Relaxed structures from a DFT study of P on O's site in HfO2 (Pca21)

They can include metastable forms and reference structures, such as a clean host or a free molecule. Learned potentials proposed many of the starting structures, and made any amorphous part.

A periodic cell (Hf32O63P, charge +3), relaxed in r2SCAN:
96
Lattice="10.4923 0 0 5.2462 -10.0601 0 5.2462 0 -10.1175" pbc="T T T"
Hf 8.015 -1.201 -10.108
Hf 13.278 -1.187 -10.115
O 9.08 -4.565 -8.991
O 14.616 -9.917 -8.858
O 11.819 -5.212 -8.914
O 17.078 -5.208 -8.855
O 14.465 -4.877 -8.858
O 6.643 -0.024 -8.895
O 19.801 -9.785 -8.848
O 11.945 -0.176 -8.846
O 16.476 -7.855 -8.336
O 13.709 -7.297 -8.337
O 8.704 -7.079 -8.269
O 11.145 -2.928 -8.315
O 5.898 -2.79 -8.345
O 13.804 -2.135 -8.3
O 8.489 -2.033 -8.196
Hf 10.153 -5.614 -7.67
Hf 13.179 -9.117 -7.622
Hf 18.195 -8.843 -7.587
Hf 15.539 -6.206 -7.588
Hf 7.553 -3.756 -7.604
Hf 12.951 -3.835 -7.605
Hf 10.4 -1.213 -7.571
Hf 5.061 -1.116 -7.567
P 11.029 -7.749 -6.99
O 9.074 -9.887 -6.296
O 14.421 -9.899 -6.288
O 6.394 -5.206 -6.34
O 11.661 -5.127 -6.328
O 14.302 -4.821 -6.33
O 8.991 -4.744 -6.301
O 6.596 -0.321 -6.293
O 11.735 -0.154 -6.334
O 12.347 -7.793 -5.957
O 7.179 -7.85 -5.796
O 9.91 -7.278 -5.842
O 14.986 -7.232 -5.805
O 12.408 -2.835 -5.809
O 9.826 -2.171 -5.764
O 4.556 -2.139 -5.771
O 7.145 -2.899 -5.725
Hf 15.936 -8.886 -5.034
Hf 7.977 -6.165 -5.039
Hf 13.328 -6.122 -5.03
Hf 5.394 -3.834 -5.042
Hf 10.676 -3.822 -4.99
Hf 8.088 -1.242 -5.047
Hf 13.265 -1.198 -5.046
Hf 10.654 -9.149 -4.934
O 14.521 -9.89 -3.798
O 6.658 -5.242 -3.817
O 11.918 -5.226 -3.792
O 9.294 -4.892 -3.808
O 14.533 -4.871 -3.806
O 6.664 -0.261 -3.773
O 11.912 -0.187 -3.8
O 9.268 -9.944 -3.743
O 11.22 -7.927 -3.321
O 8.592 -7.25 -3.322
O 13.825 -7.234 -3.3
O 8.597 -2.227 -3.26
O 5.954 -7.911 -3.223
O 5.935 -2.912 -3.194
O 11.22 -2.866 -3.238
O 3.332 -2.217 -3.249
Hf 10.311 -1.205 -2.552
Hf 7.706 -8.898 -2.512
Hf 12.943 -8.894 -2.539
Hf 5.065 -6.234 -2.523
Hf 10.326 -6.246 -2.544
Hf 7.708 -3.891 -2.537
Hf 12.944 -3.872 -2.503
Hf 5.061 -1.236 -2.472
O 14.326 -9.887 -1.284
O 6.471 -5.246 -1.306
O 11.686 -5.237 -1.272
O 3.839 -4.886 -1.301
O 9.079 -4.863 -1.278
O 1.201 -0.242 -1.299
O 6.454 -0.194 -1.262
O 9.052 -9.89 -1.238
O 9.744 -7.242 -0.764
O 7.091 -7.911 -0.691
O 12.403 -7.878 -0.75
O 4.519 -7.215 -0.698
O 1.905 -2.884 -0.697
O 7.151 -2.852 -0.731
O 4.498 -2.173 -0.696
O 9.769 -2.173 -0.728
Hf 5.346 -8.981 -0.162
Hf 5.43 -3.845 -0.109
Hf 10.683 -8.893 -0.019
Hf 8.017 -6.233 -0.021
Hf 13.241 -6.179 -0.011
Hf 10.621 -3.881 -0.022

A periodic cell (Hf32O63P, charge +5), relaxed in r2SCAN:
96
Lattice="10.4923 0 0 5.2462 -10.0601 0 5.2462 0 -10.1175" pbc="T T T"
Hf 8.054 -1.107 -10.089
O 19.744 -9.873 -8.861
O 11.938 -5.51 -8.906
O 17.183 -5.194 -8.853
O 14.537 -4.888 -8.945
O 11.904 -0.211 -8.863
O 14.573 -9.864 -8.801
P 12.049 -7.104 -8.756
O 9.272 -4.8 -8.84
O 6.611 -0.009 -8.841
O 11.227 -2.988 -8.362
O 16.437 -7.859 -8.33
O 8.68 -7.284 -8.347
O 13.536 -7.25 -8.253
O 5.986 -2.817 -8.334
O 13.818 -2.184 -8.309
O 8.565 -2.102 -8.295
Hf 18.162 -8.917 -7.575
Hf 15.645 -6.166 -7.565
Hf 7.679 -3.794 -7.584
Hf 10.397 -1.266 -7.59
Hf 5.055 -1.176 -7.602
Hf 12.97 -3.812 -7.523
Hf 13.097 -9.192 -7.379
Hf 10.046 -6.093 -7.378
O 11.654 -5.221 -6.373
O 14.311 -4.902 -6.371
O 9.123 -9.866 -6.343
O 6.414 -5.225 -6.329
O 8.955 -4.871 -6.279
O 6.519 -0.289 -6.32
O 11.732 -0.211 -6.335
O 14.424 -10.026 -6.233
O 12.373 -7.937 -5.876
O 14.998 -7.304 -5.89
O 7.16 -7.912 -5.767
O 12.427 -2.868 -5.81
O 9.795 -2.277 -5.825
O 4.531 -2.198 -5.84
O 9.733 -7.228 -5.71
O 7.163 -2.902 -5.741
Hf 10.696 -8.925 -5.072
Hf 13.3 -6.26 -5.091
Hf 5.392 -3.855 -5.065
Hf 13.316 -1.191 -5.09
Hf 15.931 -8.912 -5.027
Hf 10.685 -3.865 -5.016
Hf 8.075 -1.282 -4.977
Hf 7.973 -6.255 -4.941
O 9.283 -9.855 -3.806
O 14.571 -9.901 -3.762
O 6.621 -5.207 -3.809
O 11.952 -5.235 -3.829
O 9.303 -4.893 -3.842
O 14.526 -4.863 -3.828
O 6.67 -0.199 -3.805
O 11.937 -0.228 -3.821
O 11.232 -7.889 -3.317
O 13.876 -7.247 -3.334
O 11.246 -2.877 -3.261
O 5.978 -2.83 -3.267
O 3.38 -2.17 -3.288
O 6.035 -7.893 -3.225
O 8.65 -2.191 -3.227
O 8.566 -7.157 -3.092
Hf 7.777 -8.973 -2.645
Hf 12.951 -8.891 -2.558
Hf 5.08 -6.218 -2.559
Hf 10.45 -6.184 -2.61
Hf 13.003 -3.853 -2.564
Hf 7.679 -3.832 -2.611
Hf 5.097 -1.166 -2.533
Hf 10.38 -1.197 -2.528
O 9.287 -4.615 -1.423
O 14.296 -9.904 -1.289
O 6.567 -5.229 -1.316
O 11.791 -5.207 -1.283
O 3.9 -4.843 -1.28
O 6.463 -0.198 -1.271
O 1.238 -0.025 -1.296
O 9.071 -9.806 -1.239
O 12.4 -7.875 -0.754
O 4.522 -7.239 -0.781
O 1.963 -2.776 -0.769
O 9.795 -7.153 -0.734
O 7.185 -2.912 -0.733
O 4.548 -2.14 -0.711
O 9.86 -2.073 -0.66
Hf 8.339 -5.896 -0.314
Hf 5.204 -9.008 -0.113
O 6.988 -7.646 -0.108
Hf 5.383 -3.826 -0.074
Hf 10.706 -8.893 -0.001
Hf 13.3 -6.196 -0.015
Hf 10.789 -3.771 -0.035
Hf 8.015 -1.222 -0.009

A periodic cell (Hf64O127P, charge +5), relaxed in r2SCAN:
192
Lattice="0 10.0601 10.1175 0 10.0601 -10.1175 -10.4923 10.0601 0" pbc="T T T"
O -1.24 10.252 -8.854
O -6.456 15.305 -8.857
O -3.836 14.895 -8.847
O -9.151 20.122 -8.814
O -1.798 12.849 -8.323
O -7.202 18.019 -8.259
Hf -0.206 8.858 -7.563
Hf -2.823 11.214 -7.571
Hf -5.433 13.927 -7.575
Hf -8.035 16.259 -7.578
O -1.388 10.261 -6.319
O -4.068 14.906 -6.307
O -6.679 15.256 -6.344
O -9.248 19.846 -6.279
O -1.529 15.302 -6.24
O -6.594 20.194 -6.198
O -0.716 7.879 -5.788
O -3.338 12.224 -5.786
O -3.353 17.302 -5.803
O -5.966 17.898 -5.778
O -8.628 22.264 -5.835
O -5.959 12.913 -5.746
O -0.766 12.912 -5.717
O -8.568 17.211 -5.725
Hf -5.062 11.227 -5.075
Hf -7.706 13.92 -5.066
Hf -10.343 16.239 -5.074
Hf -5.075 16.265 -5.051
Hf -2.452 8.885 -5.036
Hf -2.524 13.867 -4.95
Hf -10.327 21.273 -5.005
Hf -7.687 18.845 -4.948
O -1.209 5.227 -3.78
O -3.849 9.868 -3.782
O -6.463 10.263 -3.792
O -1.224 10.259 -3.779
O -9.109 14.893 -3.817
O -3.841 14.922 -3.773
O -6.466 15.256 -3.845
O -1.207 15.257 -3.766
O -9.08 19.941 -3.776
O -3.806 19.94 -3.781
O -9.062 24.969 -3.8
O -6.43 20.297 -3.748
O -4.525 12.25 -3.284
O -9.782 17.291 -3.259
O -1.876 17.934 -3.262
O -9.78 22.307 -3.262
O -7.143 22.959 -3.284
O -1.913 7.895 -3.239
O -1.936 12.919 -3.185
O -4.518 17.273 -3.237
O -7.133 17.95 -3.191
O -7.184 12.962 -3.125
Hf -7.978 11.155 -2.654
Hf -5.346 13.941 -2.602
Hf -8.092 16.299 -2.608
Hf -0.17 3.847 -2.548
Hf -2.782 6.209 -2.518
Hf -5.413 8.872 -2.502
Hf -0.181 8.916 -2.523
Hf -2.808 11.218 -2.496
Hf -0.156 13.915 -2.489
Hf -2.768 16.264 -2.524
Hf -5.378 18.959 -2.487
Hf -8.026 21.295 -2.501
O -6.491 15.493 -1.414
O -1.376 5.206 -1.25
O -1.422 10.241 -1.253
O -9.196 14.902 -1.296
O -3.999 14.889 -1.254
O -9.281 19.924 -1.252
O -9.264 24.993 -1.264
O -4.057 9.881 -1.248
O -6.699 10.324 -1.219
O -1.389 15.306 -1.245
O -4.027 19.955 -1.248
O -6.659 20.322 -1.242
O -0.71 2.83 -0.738
O -3.328 7.211 -0.712
O -5.97 7.931 -0.682
O -0.708 7.887 -0.72
O -3.366 12.24 -0.7
O -0.709 12.921 -0.698
O -5.994 12.967 -0.724
O -8.559 17.217 -0.698
O -3.296 17.27 -0.729
O -0.683 18.003 -0.698
O -8.582 22.309 -0.723
O -3.317 22.3 -0.709
O -5.951 22.99 -0.727
O -8.581 27.392 -0.736
O -5.908 18.006 -0.643
Hf -7.436 14.235 -0.286
Hf -0.034 1.049 -0.108
O -8.753 12.477 -0.078
Hf -2.458 3.867 0.004
Hf -5.076 6.197 -0.019
Hf -7.698 8.904 0.046
Hf -2.467 8.904 0.02
Hf -5.065 11.238 0.025
Hf -2.438 13.925 0.01
Hf -10.36 16.319 -0.039
Hf -4.979 16.334 0.009
Hf -2.482 18.939 0.017
Hf -7.689 18.955 0.003
Hf -10.314 21.295 0.022
Hf -5.085 21.313 0.018
Hf -7.693 23.983 0.014
Hf -10.313 26.338 0.009
O -9.08 14.609 1.241
O -6.472 15.219 1.198
O -1.244 5.256 1.297
O -3.839 9.902 1.273
O -1.206 10.245 1.272
O -6.444 10.269 1.345
O -3.817 14.922 1.288
O -1.199 15.294 1.278
O -9.083 19.901 1.275
O -3.845 19.927 1.274
O -6.464 20.314 1.278
O -9.076 24.984 1.26
P -8.952 13.014 1.395
O -4.556 7.204 1.788
O -1.915 7.894 1.808
O -4.625 12.267 1.815
O -1.937 12.921 1.823
O -9.777 17.145 1.801
O -4.529 17.262 1.825
O -7.165 17.947 1.837
O -1.925 17.957 1.815
O -9.778 22.285 1.825
O -4.509 22.307 1.822
O -7.159 22.978 1.814
O -9.766 27.366 1.806
O -7.469 12.875 1.909
Hf -2.86 6.251 2.529
Hf -0.172 8.878 2.527
Hf -0.171 13.91 2.527
Hf -5.411 18.959 2.528
Hf -8.041 21.29 2.54
Hf -5.373 8.851 2.566
Hf -2.791 11.244 2.551
Hf -5.341 13.967 2.597
Hf -2.77 16.271 2.557
Hf -8.03 16.355 2.639
Hf -0.451 4.006 2.76
Hf -7.926 10.936 2.774
O -4.029 9.887 3.808
O -1.402 10.241 3.784
O -9.344 14.924 3.778
O -4.043 14.909 3.813
O -6.678 15.233 3.768
O -1.415 15.267 3.806
O -9.28 19.917 3.791
O -4.02 19.918 3.795
O -6.639 20.303 3.799
O -9.288 24.951 3.778
O -0.697 7.87 4.329
O -3.337 12.252 4.338
O -5.996 12.849 4.27
O -5.961 17.925 4.325
O -0.693 12.913 4.355
O -8.57 17.259 4.36
O -3.323 17.259 4.367
O -8.556 22.257 4.394
Hf -7.676 18.951 5.046
Hf -2.438 8.892 5.063
Hf -5.045 11.234 5.11
Hf -7.703 13.891 5.082
Hf -2.434 13.914 5.081
Hf -10.336 16.287 5.138
Hf -5.061 16.286 5.1
Hf -10.322 21.287 5.059
O -1.188 10.246 6.329
O -3.821 14.911 6.331
O -6.455 15.266 6.304
O -9.07 19.895 6.302
O -4.518 12.256 6.867
O -1.886 12.914 6.863
O -9.771 17.262 6.878
O -4.541 17.263 6.898
O -7.147 17.959 6.866
O -9.742 22.265 6.955
Hf -0.166 8.868 7.578
Hf -2.811 11.258 7.585
Hf -5.412 13.932 7.599
Hf -8.023 16.269 7.598
O -1.445 10.223 8.83
O -6.641 15.3 8.847
O -9.27 20.084 8.832
O -4.01 14.898 8.856

A periodic cell (Hf32O63P, charge +5), relaxed in r2SCAN:
96
Lattice="10.4923 0 0 5.2462 -10.0601 0 5.2462 0 -10.1175" pbc="T T T"
Hf 13.256 -1.267 -10.106
O 17.15 -5.266 -8.885
O 9.227 -5.016 -8.875
O 14.519 -4.761 -8.882
O 14.439 -9.877 -8.815
O 11.889 -5.231 -8.831
O 11.921 -0.195 -8.823
O 10.179 -9.968 -8.711
O 11.386 -7.924 -8.456
O 16.475 -7.819 -8.358
O 13.891 -7.123 -8.429
O 5.995 -2.873 -8.446
O 8.58 -2.23 -8.419
O 11.186 -2.882 -8.332
O 13.873 -2.12 -8.285
O 8.977 -7.83 -8.18
P 10.233 -8.742 -7.674
Hf 15.55 -6.116 -7.643
Hf 7.67 -3.888 -7.646
Hf 12.95 -3.813 -7.597
Hf 10.259 -1.251 -7.572
Hf 10.368 -5.999 -7.483
Hf 17.821 -8.929 -7.358
Hf 13.353 -8.628 -7.267
Hf 5.181 -1.546 -7.255
O 6.609 -0.188 -6.558
O 8.914 -10.043 -6.455
O 9.077 -4.801 -6.379
O 6.473 -5.236 -6.331
O 11.715 -5.137 -6.31
O 14.342 -4.864 -6.33
O 14.366 -9.954 -6.176
O 11.547 -0.202 -6.218
O 14.831 -7.419 -6.043
O 6.941 -2.747 -5.995
O 12.312 -7.776 -5.775
O 12.349 -2.819 -5.814
O 9.668 -2.261 -5.849
O 17.514 -7.865 -5.658
O 9.757 -7.068 -5.693
O 4.431 -2.251 -5.573
Hf 10.634 -8.86 -5.128
Hf 8.036 -6.179 -5.033
Hf 13.258 -6.141 -5.012
Hf 5.424 -3.939 -5.003
Hf 10.636 -3.819 -5.014
Hf 8.008 -1.24 -5.043
Hf 13.178 -1.192 -4.983
Hf 15.803 -8.888 -4.874
O 9.248 -9.843 -3.878
O 6.608 -0.178 -3.906
O 6.619 -5.239 -3.781
O 11.88 -5.198 -3.809
O 9.232 -4.828 -3.82
O 14.493 -4.837 -3.798
O 14.464 -9.917 -3.68
O 11.855 -0.172 -3.716
O 13.872 -7.248 -3.351
O 11.213 -7.892 -3.285
O 8.553 -7.194 -3.265
O 5.991 -2.85 -3.294
O 11.198 -2.821 -3.278
O 8.584 -2.209 -3.278
O 3.301 -2.113 -3.175
O 5.901 -7.936 -3.09
Hf 10.301 -6.235 -2.577
Hf 12.932 -3.819 -2.554
Hf 5.101 -1.143 -2.622
Hf 7.77 -8.887 -2.549
Hf 12.904 -8.899 -2.538
Hf 5.063 -6.168 -2.527
Hf 7.699 -3.866 -2.524
Hf 10.305 -1.203 -2.465
O 9.151 -9.868 -1.298
O 6.448 -5.212 -1.26
O 11.713 -5.236 -1.318
O 3.821 -4.802 -1.295
O 9.098 -4.844 -1.301
O 6.48 -0.213 -1.303
O 14.331 -9.846 -1.135
O 1.284 -0.245 -1.129
O 12.392 -7.885 -0.752
O 7.193 -7.85 -0.791
O 9.791 -7.209 -0.77
O 4.467 -7.13 -0.763
O 1.909 -2.884 -0.757
O 4.584 -2.197 -0.783
O 9.732 -2.203 -0.75
O 7.15 -2.886 -0.703
Hf 5.459 -8.758 -0.309
Hf 13.19 -6.141 -0.154
Hf 10.646 -3.862 -0.076
Hf 2.955 -1.283 -0.113
Hf 10.665 -8.884 -0.034
Hf 8.066 -6.168 -0.046
Hf 5.411 -3.904 -0.003

A periodic cell (Hf64O127P, charge +5), relaxed in r2SCAN:
192
Lattice="0 10.0601 10.1175 0 10.0601 -10.1175 -10.4923 10.0601 0" pbc="T T T"
O -3.831 14.87 -8.841
O -6.473 15.279 -8.833
O -0.283 10.153 -8.669
O -7.178 17.95 -8.332
O -1.467 12.299 -8.142
P -0.211 11.386 -7.626
Hf -5.464 13.948 -7.553
Hf -8.036 16.213 -7.606
Hf -3.111 11.191 -7.341
Hf -0.04 8.505 -7.206
O -9.084 19.94 -6.534
O -1.559 10.049 -6.411
O -4.039 14.892 -6.296
O -6.684 15.282 -6.304
O -8.79 17.383 -5.937
O -5.983 12.923 -5.78
O -3.349 17.262 -5.755
O -6.016 17.863 -5.802
O -3.389 12.252 -5.65
O -0.727 13.056 -5.652
O -8.652 22.39 -5.711
O -0.798 7.804 -5.528
Hf -10.346 21.322 -5.057
Hf -2.558 8.855 -4.952
Hf -7.706 13.907 -5.042
Hf -2.468 13.965 -4.973
Hf -10.327 16.152 -4.974
Hf -5.087 16.25 -5.01
Hf -7.68 18.898 -5.036
Hf -5.191 11.285 -4.924
O -9.116 19.938 -3.884
O -1.253 5.227 -3.76
O -1.252 10.27 -3.833
O -9.104 14.872 -3.757
O -3.862 14.908 -3.75
O -6.49 15.271 -3.773
O -1.236 15.301 -3.766
O -3.838 19.93 -3.752
O -6.475 20.291 -3.754
O -9.089 24.981 -3.756
O -3.881 9.896 -3.735
O -6.49 10.228 -3.742
O -7.153 12.883 -3.275
O -7.182 17.928 -3.256
O -7.138 22.957 -3.266
O -1.967 7.934 -3.153
O -4.578 12.234 -3.163
O -1.953 12.941 -3.193
O -9.788 17.253 -3.228
O -4.544 17.273 -3.227
O -1.901 17.946 -3.209
O -9.791 22.292 -3.239
Hf -0.191 3.884 -2.517
Hf -2.823 6.232 -2.519
Hf -5.396 8.899 -2.515
Hf -0.191 8.9 -2.535
Hf -7.997 11.231 -2.517
Hf -2.807 11.248 -2.48
Hf -5.43 13.939 -2.485
Hf -0.186 13.897 -2.5
Hf -8.064 16.277 -2.481
Hf -2.8 16.256 -2.506
Hf -5.423 18.949 -2.485
Hf -8.057 21.272 -2.529
O -1.43 5.272 -1.257
O -1.405 10.254 -1.263
O -9.276 19.918 -1.291
O -9.277 24.928 -1.252
O -4.033 9.864 -1.222
O -6.624 10.245 -1.232
O -9.311 14.925 -1.221
O -4.043 14.917 -1.235
O -6.664 15.304 -1.25
O -1.421 15.269 -1.243
O -4.026 19.926 -1.221
O -6.655 20.325 -1.235
O -1.397 20.333 -1.11
O -8.555 12.288 -0.763
O -0.759 2.938 -0.717
O -3.357 7.188 -0.686
O -5.94 7.862 -0.716
O -0.71 7.902 -0.701
O -3.35 12.225 -0.67
O -5.975 12.939 -0.702
O -0.715 12.909 -0.688
O -8.592 17.263 -0.665
O -3.333 17.268 -0.702
O -0.72 17.916 -0.708
O -5.971 17.953 -0.705
O -8.582 22.272 -0.718
O -3.321 22.315 -0.682
O -5.943 22.963 -0.694
O -8.566 27.288 -0.71
Hf -10.273 11.369 -0.269
Hf -2.526 3.951 -0.108
Hf -5.072 6.17 0.031
Hf -7.571 8.777 -0.032
Hf -2.46 8.891 0.01
Hf -5.092 11.252 0.028
Hf -2.45 13.904 0.032
Hf -7.691 13.985 0.003
Hf -10.334 16.303 0.039
Hf -5.088 16.279 0.012
Hf -7.703 18.971 0.017
Hf -10.326 21.282 0.018
Hf -5.064 21.281 0.02
Hf -7.709 23.935 0.02
Hf -10.325 26.267 -0.015
Hf -2.443 18.829 0.057
O -1.268 5.053 1.287
O -3.893 9.847 1.296
O -1.244 10.242 1.286
O -6.597 10.273 1.33
O -9.093 14.901 1.339
O -3.843 14.912 1.283
O -1.209 15.276 1.292
O -6.463 15.354 1.28
O -9.088 19.925 1.284
O -3.722 19.949 1.322
O -6.413 20.306 1.306
O -9.088 24.933 1.28
O -9.562 12.203 1.704
O -7.118 13.025 1.744
O -9.724 27.318 1.709
O -4.574 7.17 1.834
O -1.922 7.854 1.81
O -4.569 12.223 1.83
O -4.508 17.301 1.8
O -7.193 17.969 1.834
O -9.803 22.281 1.835
O -4.491 22.364 1.826
O -7.164 22.963 1.84
O -1.938 12.918 1.859
O -9.827 17.23 1.873
O -1.825 17.957 1.865
Hf -5.387 13.972 2.499
Hf -2.799 16.258 2.55
Hf -2.845 6.234 2.564
Hf -5.417 8.863 2.553
Hf -0.192 8.903 2.565
Hf -2.82 11.222 2.553
Hf -0.19 13.89 2.563
Hf -8.028 16.303 2.578
Hf -5.484 18.897 2.583
Hf -8.07 21.29 2.581
Hf -0.13 4.101 2.684
Hf -7.592 11.507 2.894
O -1.395 5.288 3.797
O -4.013 9.836 3.829
O -1.431 10.271 3.842
O -4.048 14.894 3.816
O -6.649 15.231 3.822
O -1.419 15.285 3.823
O -9.327 19.935 3.841
O -9.269 24.958 3.813
O -6.522 10.16 3.907
O -9.268 14.978 3.87
O -4.199 19.951 3.904
O -6.734 20.3 3.851
O -6.145 12.696 4.126
O -3.374 17.275 4.327
O -6.012 17.909 4.343
O -0.722 7.916 4.38
O -3.383 12.247 4.359
O -0.716 12.93 4.41
O -8.591 17.278 4.379
O -8.614 22.284 4.405
Hf -2.455 8.885 5.101
Hf -5.02 11.184 5.121
Hf -2.474 13.907 5.092
Hf -10.332 16.342 5.149
Hf -5.084 16.257 5.08
Hf -7.739 18.947 5.112
Hf -10.354 21.286 5.122
Hf -7.708 13.984 5.154
O -3.858 14.901 6.344
O -6.456 15.265 6.349
O -1.23 10.248 6.414
O -9.096 19.928 6.405
O -4.536 17.286 6.85
O -4.529 12.225 6.892
O -1.936 12.928 6.915
O -9.779 17.278 6.918
O -7.156 17.943 6.917
O -9.832 22.24 7.026
Hf -2.799 11.23 7.643
Hf -5.429 13.891 7.619
Hf -8.025 16.258 7.631
Hf -0.182 8.86 7.654
O -4.03 14.897 8.858
O -6.646 15.258 8.878
O -9.218 19.884 9.018

A periodic cell (Hf32O63P, charge +5), relaxed in r2SCAN:
96
Lattice="10.4923 0 0 5.2462 -10.0601 0 5.2462 0 -10.1175" pbc="T T T"
O 14.569 -9.901 -8.882
O 19.765 -9.799 -8.859
O 17.086 -5.213 -8.861
O 9.096 -4.674 -8.91
O 11.898 -0.207 -8.864
O 6.572 -0.067 -8.912
O 11.801 -5.326 -8.849
O 14.457 -4.966 -8.843
O 8.498 -7.199 -8.364
O 16.339 -7.893 -8.307
O 11.181 -2.948 -8.292
O 5.901 -2.838 -8.321
O 13.805 -2.163 -8.332
O 8.484 -2.002 -8.214
O 13.422 -7.238 -8.126
Hf 9.902 -6.05 -7.652
Hf 13.128 -9.341 -7.588
Hf 18.131 -8.921 -7.574
Hf 7.614 -3.751 -7.608
Hf 13.001 -3.829 -7.622
Hf 5.019 -1.154 -7.595
Hf 10.398 -1.249 -7.571
Hf 15.667 -6.151 -7.515
P 12.111 -6.924 -7.278
O 12.027 -5.563 -6.453
O 6.481 -0.201 -6.36
O 14.409 -9.963 -6.266
O 9.058 -9.885 -6.337
O 6.515 -5.207 -6.323
O 9.106 -4.789 -6.32
O 14.426 -4.798 -6.299
O 11.73 -0.225 -6.33
O 12.457 -7.871 -6.032
O 9.77 -7.214 -5.855
O 7.15 -7.884 -5.784
O 15.038 -7.223 -5.767
O 12.396 -2.983 -5.813
O 7.159 -2.855 -5.766
O 4.528 -2.157 -5.792
O 9.815 -2.186 -5.745
Hf 10.567 -8.935 -5.055
Hf 13.273 -1.228 -5.062
Hf 15.947 -8.907 -5.024
Hf 8.034 -6.222 -5.004
Hf 5.449 -3.817 -5.046
Hf 8.053 -1.23 -4.989
Hf 13.502 -6.128 -4.87
Hf 10.645 -3.79 -4.938
O 9.263 -9.892 -3.813
O 14.508 -9.869 -3.789
O 6.679 -5.228 -3.778
O 11.952 -5.178 -3.848
O 9.304 -4.883 -3.785
O 14.602 -4.849 -3.751
O 6.627 -0.183 -3.839
O 11.909 -0.201 -3.809
O 11.244 -7.848 -3.395
O 3.331 -2.193 -3.263
O 8.597 -2.199 -3.252
O 5.962 -7.92 -3.209
O 8.593 -7.238 -3.248
O 13.872 -7.215 -3.192
O 11.203 -2.852 -3.235
O 5.97 -2.848 -3.239
Hf 12.908 -8.907 -2.566
Hf 7.706 -8.911 -2.52
Hf 5.129 -6.239 -2.457
Hf 10.332 -6.236 -2.537
Hf 7.696 -3.857 -2.527
Hf 12.958 -3.841 -2.498
Hf 5.07 -1.185 -2.535
Hf 10.316 -1.174 -2.548
O 9.082 -9.884 -1.272
O 14.328 -9.862 -1.298
O 6.486 -5.214 -1.26
O 11.682 -5.216 -1.294
O 3.838 -4.865 -1.283
O 9.082 -4.828 -1.277
O 1.22 -0.234 -1.307
O 6.47 -0.2 -1.297
O 12.352 -7.868 -0.796
O 7.095 -7.903 -0.668
O 9.718 -7.218 -0.709
O 1.895 -2.888 -0.695
O 7.137 -2.869 -0.701
O 4.502 -2.185 -0.712
O 9.77 -2.155 -0.722
O 4.536 -7.178 -0.617
Hf 5.329 -8.98 -0.16
Hf 7.994 -6.172 -0.108
Hf 13.192 -6.173 -0.079
Hf 2.78 -1.199 -0.051
Hf 10.672 -8.888 -0.03
Hf 5.398 -3.852 -0.021
Hf 10.616 -3.866 -0.01
Hf 8.019 -1.181 -0.03
